Relaxed structures: FeIr2

One point defect at a time was put into FeIr2: Ir vacancy (next to 4 Fe and 8 Ir); C interstitial. The perfect cell has 48 atoms. Its lattice was held, and the atoms relaxed.

FeIr2 (C2/c), spin-polarized, relaxed in r2SCAN:
{"group": "C2/c", "cell": {"a": 5.37, "b": 5.37, "c": 11.685, "beta": 103.28}, "sites": [["Fe", "8f", 0.0809, 0.125, 0.9117], ["Ir", "8f", 0.0843, 0.3749, 0.4188], ["Ir", "8f", 0.2494, 0.125, 0.2488]]}

FeIr2 (C2/c), spin-polarized, relaxed in PBEsol:
{"group": "C2/c", "cell": {"a": 5.272, "b": 5.272, "c": 11.58, "beta": 103.16}, "sites": [["Fe", "8f", 0.0827, 0.125, 0.9155], ["Ir", "8f", 0.0844, 0.375, 0.4189], ["Ir", "8f", 0.2495, 0.125, 0.249]]}

A neutral Ir vacancy (next to 4 Fe and 8 Ir) in FeIr2 (C2/c), 48-atom cell, spin-polarized, relaxed in r2SCAN:
47
Lattice="0 -7.5939 0 7.5939 0 0 -1.8985 -1.8985 11.3721" pbc="T T T"
Ir 3.801 -5.697 0.01
Ir 7.59 -5.691 0.011
Ir 5.694 -3.788 0.006
Ir 0.002 -1.902 0.009
Ir 3.795 -1.897 0.008
Ir 5.699 -0.008 0.006
Fe 0.004 -7.591 1.833
Fe 3.793 -7.591 1.836
Fe 0.004 -3.799 1.837
Fe 3.793 -3.799 1.837
Ir 1.897 -5.697 1.919
Ir 5.696 -5.696 1.942
Ir 1.897 -1.897 1.921
Ir 5.696 -1.897 1.956
Ir 1.901 -7.581 3.753
Ir 5.694 -7.563 3.811
Ir 1.899 -3.812 3.752
Ir 5.695 -3.828 3.81
Fe 0.007 -1.898 3.849
Fe -0.038 -5.696 3.884
Fe 3.836 -5.696 3.886
Fe 3.79 -1.898 3.852
Ir -0.02 -7.585 5.674
Ir 3.816 -7.585 5.676
Ir 1.899 -5.695 5.695
Ir -0.019 -3.805 5.674
Ir 3.817 -3.806 5.674
Ir 1.899 -1.899 5.703
Ir 5.695 -1.899 5.712
Fe -0.054 -5.693 7.476
Fe 3.85 -5.695 7.479
Fe 0.017 -1.9 7.532
Fe 3.78 -1.898 7.533
Ir 1.898 -7.58 7.608
Ir 5.695 -7.562 7.569
Ir 1.9 -3.813 7.608
Ir 5.694 -3.829 7.57
Ir -0.001 -7.592 9.448
Ir 0 -3.799 9.449
Ir 3.797 -7.592 9.454
Fe 1.902 -5.696 9.527
Fe 5.692 -5.696 9.509
Ir 3.797 -3.797 9.454
Fe 1.902 -1.898 9.533
Fe 5.693 -1.897 9.492
Ir 0.001 -5.699 11.355
Ir -0.004 -1.895 11.355

A neutral Ir vacancy (next to 4 Fe and 8 Ir) in FeIr2 (C2/c), 48-atom cell, spin-polarized, relaxed in PBEsol:
47
Lattice="0 -7.4551 0 7.4551 0 0 -1.8638 -1.8638 11.276" pbc="T T T"
Ir 3.73 -5.593 0.012
Ir 7.452 -5.59 0.008
Ir 5.59 -3.718 0.003
Ir 0.001 -1.865 0.004
Ir 3.726 -1.862 0.009
Ir 5.592 -0.009 0.004
Fe 0.005 -7.455 1.861
Fe 3.722 -7.455 1.864
Ir 1.864 -5.592 1.907
Ir 5.592 -5.592 1.917
Fe 0.005 -3.728 1.865
Fe 3.722 -3.728 1.865
Ir 1.863 -1.863 1.904
Ir 5.592 -1.864 1.94
Ir 1.863 -7.45 3.728
Ir 1.864 -3.733 3.727
Ir 5.592 -7.419 3.769
Fe -0.023 -5.592 3.801
Fe 3.751 -5.591 3.804
Ir 5.591 -3.764 3.768
Fe 0.002 -1.863 3.776
Fe 3.725 -1.864 3.778
Ir -0.027 -7.425 5.628
Ir 3.754 -7.425 5.628
Ir 1.864 -5.591 5.647
Ir -0.027 -3.757 5.626
Ir 3.755 -3.758 5.626
Ir 1.864 -1.864 5.648
Ir 5.591 -1.864 5.651
Ir 1.863 -7.451 7.545
Ir 5.592 -7.432 7.515
Fe -0.027 -5.591 7.472
Fe 3.754 -5.591 7.475
Ir 1.863 -3.732 7.545
Ir 5.591 -3.749 7.515
Fe 0.005 -1.865 7.505
Fe 3.723 -1.864 7.508
Ir 0.003 -7.456 9.368
Ir 3.725 -7.456 9.372
Fe 1.866 -5.592 9.408
Fe 5.59 -5.592 9.386
Ir 0.004 -3.727 9.369
Ir 3.725 -3.726 9.371
Fe 1.865 -1.863 9.41
Fe 5.59 -1.863 9.372
Ir 0 -5.595 11.26
Ir -0.002 -1.861 11.261

A neutral C interstitial in FeIr2 (C2/c), 48-atom cell, spin-polarized, relaxed in r2SCAN:
49
Lattice="0 -7.5939 0 7.5939 0 0 -1.8985 -1.8985 11.3721" pbc="T T T"
Ir 3.794 -1.886 -0.001
Fe -0.003 -7.582 1.818
Fe 3.794 -7.582 1.811
Fe -0.003 -3.784 1.819
Fe 3.794 -3.784 1.813
Ir 1.89 -5.683 1.892
Ir 5.697 -5.681 1.894
Ir 1.896 -1.885 1.897
Ir 5.69 -1.888 1.898
Ir 1.864 -7.593 3.725
Ir 5.724 -7.593 3.724
Fe 3.792 -5.684 3.711
Ir 1.865 -3.773 3.724
Ir 5.724 -3.773 3.726
Fe -0.003 -5.683 3.789
Fe -0.003 -1.886 3.825
Fe 3.794 -1.886 3.774
Ir 3.794 -7.68 5.65
Ir 3.794 -3.687 5.649
Ir -0.003 -7.59 5.671
Ir 1.798 -5.683 5.698
C 3.794 -5.683 5.672
Ir 5.791 -5.683 5.698
Ir -0.002 -3.776 5.671
Ir 1.887 -1.887 5.676
Ir 5.701 -1.886 5.676
Fe -0.003 -1.886 7.523
Ir 1.884 -7.613 7.621
Ir 5.704 -7.613 7.623
Fe -0.003 -5.683 7.573
Fe 3.794 -5.682 7.635
Ir 1.884 -3.754 7.624
Ir 5.704 -3.754 7.623
Fe 3.794 -1.886 7.559
Ir -0.002 -7.579 9.449
Ir 3.792 -7.586 9.454
Fe 1.895 -5.683 9.535
Fe 5.693 -5.683 9.536
Ir -0.004 -3.785 9.451
Ir 3.794 -3.78 9.455
Fe 1.895 -1.886 9.528
Fe 5.693 -1.886 9.53
Ir -0.003 -5.683 11.348
Ir 3.794 -5.683 11.349
Ir -0.003 -9.48 11.35
Ir 3.794 -9.48 11.354
Ir 1.895 -7.582 11.37
Ir 5.692 -7.582 11.365
Ir 5.692 -3.784 11.369

A neutral C interstitial in FeIr2 (C2/c), 48-atom cell, spin-polarized, relaxed in PBEsol:
{"group": "C2", "cell": {"a": 10.543, "b": 10.543, "c": 11.58, "beta": 103.16}, "sites": [["C", "2b", 0, 0.3757, 0.5], ["Fe", "4c", 0.0412, 0.0007, 0.1647], ["Fe", "4c", 0.0412, 0.5003, 0.1658], ["Fe", "4c", 0.0414, 0.8757, 0.6657], ["Fe", "4c", 0.0433, 0.3757, 0.6731], ["Fe", "4c", 0.2076, 0.6257, 0.3304], ["Fe", "4c", 0.208, 0.1257, 0.332], ["Fe", "4c", 0.2083, 0.2508, 0.8345], ["Fe", "4c", 0.2088, 0.7506, 0.8351], ["Ir", "4c", 0.0419, 0.7506, 0.1677], ["Ir", "4c", 0.0421, 0.1229, 0.6714], ["Ir", "4c", 0.0423, 0.2508, 0.1687], ["Ir", "4c", 0.0436, 0.6285, 0.6713], ["Ir", "4c", 0.1235, 0.9994, 0.499], ["Ir", "4c", 0.124, 0.7519, 0.501], ["Ir", "4c", 0.1247, 0.3756, 0.9992], ["Ir", "4c", 0.1249, 0.8758, 0.9992], ["Ir", "4c", 0.1251, 0.1258, 0.0007], ["Ir", "4c", 0.1254, 0.6256, 0.0011], ["Ir", "4c", 0.1322, 0.5081, 0.4986], ["Ir", "4c", 0.1328, 0.2431, 0.5015], ["Ir", "4c", 0.2044, 0.8764, 0.3287], ["Ir", "4c", 0.2078, 0.5007, 0.8314], ["Ir", "4c", 0.2082, 0.0006, 0.8321], ["Ir", "4c", 0.21, 0.3749, 0.3288]]}
